Relaxed structures: Sc4MgZnGa2

In Sc4MgZnGa2, every Mg atom was replaced by Li, Cu or Cd. Each began in the structure of Sc4MgZnGa2, and the atoms and the lattice relaxed within its symmetry.

Sc4LiZnGa2 (P4/mmm), relaxed in PBEsol (VASP):
{"group": "P4/mmm", "cell": {"a": 4.685, "c": 6.676}, "sites": [["Ga", "1b", 0, 0, 0.5], ["Ga", "1c", 0.5, 0.5, 0], ["Li", "1a", 0, 0, 0], ["Sc", "4i", 0, 0.5, 0.2557], ["Zn", "1d", 0.5, 0.5, 0.5]]}

Sc4ZnCuGa2 (P4/mmm), relaxed in PBEsol (VASP):
{"group": "P4/mmm", "cell": {"a": 4.64, "c": 6.605}, "sites": [["Cu", "1a", 0, 0, 0], ["Ga", "1b", 0, 0, 0.5], ["Ga", "1c", 0.5, 0.5, 0], ["Sc", "4i", 0, 0.5, 0.2463], ["Zn", "1d", 0.5, 0.5, 0.5]]}

Sc4ZnCdGa2 (P4/mmm), relaxed in PBEsol (VASP):
{"group": "P4/mmm", "cell": {"a": 4.733, "c": 6.725}, "sites": [["Cd", "1a", 0, 0, 0], ["Ga", "1b", 0, 0, 0.5], ["Ga", "1c", 0.5, 0.5, 0], ["Sc", "4i", 0, 0.5, 0.2593], ["Zn", "1d", 0.5, 0.5, 0.5]]}
